Relaxed structures: InGeS3

In InGeS3, a fraction x of the Ge atoms was replaced by Si. Every composition used one cell of 10 atoms with 2 of these sites, and the atoms and the lattice relaxed.

InGeS3 (C2/m), relaxed in rVV10 (our DFT code):
{"group": "C2/m", "cell": {"a": 12.381, "b": 3.718, "c": 10.207, "beta": 90.21}, "sites": [["Ge", "4i", 0.1056, 0.5, 0.1939], ["In", "4i", 0.0944, 0, 0.58], ["S", "4i", 0.0749, 0.5, 0.7659], ["S", "4i", 0.1494, 0, 0.0691], ["S", "4i", 0.1914, 0.5, 0.389]]}

InGeS3 (C2/m), relaxed in HSE06+D3(BJ) (our DFT code):
{"group": "C2/m", "cell": {"a": 12.118, "b": 3.595, "c": 9.993, "beta": 90.19}, "sites": [["Ge", "4i", 0.1012, 0.5, 0.1976], ["In", "4i", 0.095, 0, 0.576], ["S", "4i", 0.0786, 0.5, 0.7629], ["S", "4i", 0.1461, 0, 0.0736], ["S", "4i", 0.1906, 0.5, 0.3902]]}

In2SiGeS6 (Cm), relaxed in r2SCAN+D3(BJ) (our DFT code):
{"group": "Cm", "cell": {"a": 12.157, "b": 3.578, "c": 10.22, "beta": 90.34}, "sites": [["Ge", "2a", 0.397, 0, 0.798], ["In", "2a", 0.0951, 0, 0.5753], ["In", "2a", 0.4051, 0.5, 0.4231], ["S", "2a", 0.0769, 0.5, 0.7605], ["S", "2a", 0.1432, 0, 0.0887], ["S", "2a", 0.1898, 0.5, 0.3839], ["S", "2a", 0.3089, 0, 0.6072], ["S", "2a", 0.3513, 0.5, 0.9203], ["S", "2a", 0.43, 0, 0.2388], ["Si", "2a", 0.1027, 0.5, 0.2041]]}

In2SiGeS6 (Cm), relaxed in HSE06+D3(BJ) (our DFT code):
{"group": "Cm", "cell": {"a": 11.92, "b": 3.544, "c": 10.123, "beta": 91.5}, "sites": [["Ge", "2a", 0.3952, 0, 0.802], ["In", "2a", 0.0936, 0, 0.5819], ["In", "2a", 0.4064, 0.5, 0.4162], ["S", "2a", 0.078, 0.5, 0.7663], ["S", "2a", 0.1442, 0, 0.0841], ["S", "2a", 0.1906, 0.5, 0.3836], ["S", "2a", 0.3081, 0, 0.6079], ["S", "2a", 0.3508, 0.5, 0.9252], ["S", "2a", 0.4287, 0, 0.2327], ["Si", "2a", 0.1044, 0.5, 0.2001]]}

In2SiGeS6 (Cm), relaxed in LDA (CP2K):
{"group": "Cm", "cell": {"a": 11.984, "b": 3.543, "c": 9.973, "beta": 90.57}, "sites": [["Ge", "2a", 0.3952, 0, 0.8033], ["In", "2a", 0.0943, 0, 0.5796], ["In", "2a", 0.4061, 0.5, 0.4193], ["S", "2a", 0.0771, 0.5, 0.7679], ["S", "2a", 0.146, 0, 0.0797], ["S", "2a", 0.19, 0.5, 0.3842], ["S", "2a", 0.3091, 0, 0.6073], ["S", "2a", 0.3483, 0.5, 0.9284], ["S", "2a", 0.4294, 0, 0.2317], ["Si", "2a", 0.1045, 0.5, 0.1987]]}

InSiS3 (C2/m), relaxed in rVV10 (our DFT code):
{"group": "C2/m", "cell": {"a": 11.853, "b": 3.571, "c": 10.883, "beta": 96.17}, "sites": [["In", "4i", 0.0769, 0, 0.6105], ["S", "4i", 0.0572, 0.5, 0.7802], ["S", "4i", 0.154, 0, 0.084], ["S", "4i", 0.2065, 0.5, 0.3783], ["Si", "4i", 0.124, 0.5, 0.1974]]}

InSiS3 (C2/m), relaxed in r2SCAN+D3(BJ) (our DFT code):
{"group": "C2/m", "cell": {"a": 11.674, "b": 3.517, "c": 10.868, "beta": 95.85}, "sites": [["In", "4i", 0.076, 0, 0.6082], ["S", "4i", 0.0575, 0.5, 0.7745], ["S", "4i", 0.1526, 0, 0.0884], ["S", "4i", 0.2077, 0.5, 0.3788], ["Si", "4i", 0.1237, 0.5, 0.2007]]}

InSiS3 (C2/m), relaxed in HSE06+D3(BJ) (our DFT code):
{"group": "C2/m", "cell": {"a": 11.707, "b": 3.492, "c": 10.298, "beta": 93.22}, "sites": [["In", "4i", 0.0895, 0, 0.5928], ["S", "4i", 0.0691, 0.5, 0.7721], ["S", "4i", 0.148, 0, 0.0844], ["S", "4i", 0.194, 0.5, 0.3843], ["Si", "4i", 0.1101, 0.5, 0.1998]]}

InSiS3 (C2/m), relaxed in LDA (CP2K):
{"group": "C2/m", "cell": {"a": 11.81, "b": 3.492, "c": 10.13, "beta": 91.85}, "sites": [["In", "4i", 0.0926, 0, 0.5862], ["S", "4i", 0.0703, 0.5, 0.7708], ["S", "4i", 0.1489, 0, 0.0826], ["S", "4i", 0.1909, 0.5, 0.3863], ["Si", "4i", 0.1075, 0.5, 0.2002]]}
